Ti2VMoN4 (P-6m2)

Ti2VMoN4 was derived from Ti2NbMoN4 (P-6m2; itself made from MoN by substitution) by replacing Nb by V.

Structure relaxed by r2SCAN in our DFT code. Relaxed separately: PBEsol (our DFT code).

Computing times, on virtual CPUs of a shared AMD EPYC server
Method | k-points | One run
r2SCAN (our DFT code) | 15×15×4 | 54 s on 1 CPU
PBEsol (our DFT code) | 15×15×4 | 36 s on 1 CPU
r2SCAN+SOC (VASP) | 15×15×4 | not given
OFR2 (VASP) | 15×15×4 | not given
HSE06 (our DFT code) | 12×12×3 | 55 s on 4 CPUs
HSE12+SOC (our DFT code) | 12×12×3 | 3.1 min on 12 CPUs
One run is the wall time to compute the 8-atom cell from scratch, at fixed geometry with those k-points, plus any analysis of its bands, orbitals and charges, which differs between methods.

The resistivity is only the part that phonons cause in a perfect, ordered crystal, by the Boltzmann equation with harmonic phonons and no thermal expansion. In tests, half of 74 compounds measured 1.1 to 2 times r2SCAN's value, or 1.2 to 2.1 times PBEsol's, in part from their defects. A quarter measured more, carbides often several times as much, and a few about a third less than was computed. With a mean free path under about 3 nm a real metal's resistivity begins to saturate. That is left out, and may be why PBEsol puts titanium's and vanadium's about 25% high. Vanadium's is 60% high in r2SCAN, which makes its coupling too strong. The mean over directions is the inverse of the mean conductivity, and is near a polycrystal's value.

Hexagonal, P-6m2 (No. 187), with a = 2.838 Å, c = 10.862 Å
N 2h (1/3, 2/3, 0.1188), 2i (2/3, 1/3, 0.3728)
Ti 2g (0, 0, 0.2436)
V 1a (0, 0, 0)
Mo 1b (0, 0, 1/2)

At 0 K, r2SCAN finds no imaginary vibration in a supercell of 400 atoms.

Property | Method and value
Formation energy (eV/atom) | r2SCAN gives −1.278, PBEsol gives −1.311
Volume per atom (Å³) | r2SCAN gives 9.47, PBEsol gives 9.29
Resistivity from phonons at 300 K (mean over directions), in μΩ cm | r2SCAN gives 54.9, PBEsol gives 47.1
Bulk modulus (GPa) | PBEsol gives 324

It has no band gap in r2SCAN. It has none in HSE06 or HSE12+SOC either.